Fe5Ge (P-3m1)

The starting structure is a calculated one from the Open Quantum Materials Database.

The DFT code relaxed the cell in PBEsol, with the DFT code's soft PAW datasets, plane waves to 420 eV, Gaussian smearing of 0.1 eV. That geometry also served for the hybrid HSE06. A copy was also relaxed with the machine-learned potential SevenNet-0 and r2SCAN.

Computing times, on virtual CPUs of a shared AMD EPYC server
Method | k-points | One run
PBEsol | 12×12×8 | 62 s on 1 CPU
r2SCAN | 12×12×8 | 61 s on 1 CPU
HSE06 | 11×11×8 | 46 s on 16 CPUs
SevenNet-0 | n/a | under 1 s on 1 CPU
PBEsol+DMFT (w2dynamics) | 10×10×8 | not given
One run is the wall time to compute the 6-atom cell from scratch, at fixed geometry with those k-points, plus any analysis of its bands, orbitals and charges, which differs between methods. DMFT's k-points and times are for primitive cells, which can have fewer atoms, and one run covers its bands and all the iterations of its loop.

HSE06 tends to make a metal's bands too wide and its moments too large, so a GGA is often nearer to measurement. The density of states is a broadened average over interpolated bands, and can be 20% or more from the value at the Fermi level itself. Bulk Fe5Ge was computed with parallel spins. At its relaxed geometry under PBEsol, one antiparallel start ends about 30 meV per magnetic atom higher, and no other order was tried.

The crystal is trigonal (P-3m1). Its primitive cell in JSON:
{"lattice_angstrom": [[3.9753, 0.0, 0.0], [-1.9876, 3.4427, 0.0], [0.0, 0.0, 4.8764]], "species": ["Fe", "Fe", "Fe", "Fe", "Fe", "Ge"], "fractional": [[0.0, 0.0, 0.0], [0.3333, 0.6667, 0.1665], [0.6667, 0.3333, 0.8335], [0.3333, 0.6667, 0.6746], [0.6667, 0.3333, 0.3254], [0.0, 0.0, 0.5]]}

Property | PBEsol | HSE06 | SevenNet-0 | r2SCAN
Formation energy (eV/atom) | −0.107 | n/a | −0.104 | n/a
Spin moment per atom (μB) | 1.64 | 2.30 | n/a | 2.14
Volume per atom (Å³) | 11.12 | n/a | 11.82 | n/a
Bulk modulus (GPa) | 204 | n/a | 130 | n/a
Density of states at E_F (states/eV per atom) | 0.81 | 0.28 | n/a | 0.59
Shear modulus (GPa) | 77 | n/a | 41 | n/a

It has no band gap in PBEsol, and the states at the Fermi level are mainly Fe d. It has none in HSE06 either. Dynamical mean-field theory (PBEsol+DMFT in w2dynamics; U = 6.6 eV and J = 0.82 eV on Fe d) describes the paramagnet at 600 K. Such results depend on U and J. The paramagnet is a bad metal, in which d electrons of Fe scatter too strongly to form quasiparticles, so it has no mass enhancement. It has unscreened d moments of up to 2.3 μB.

At 0 K, PBEsol finds no imaginary vibration at the zone centre.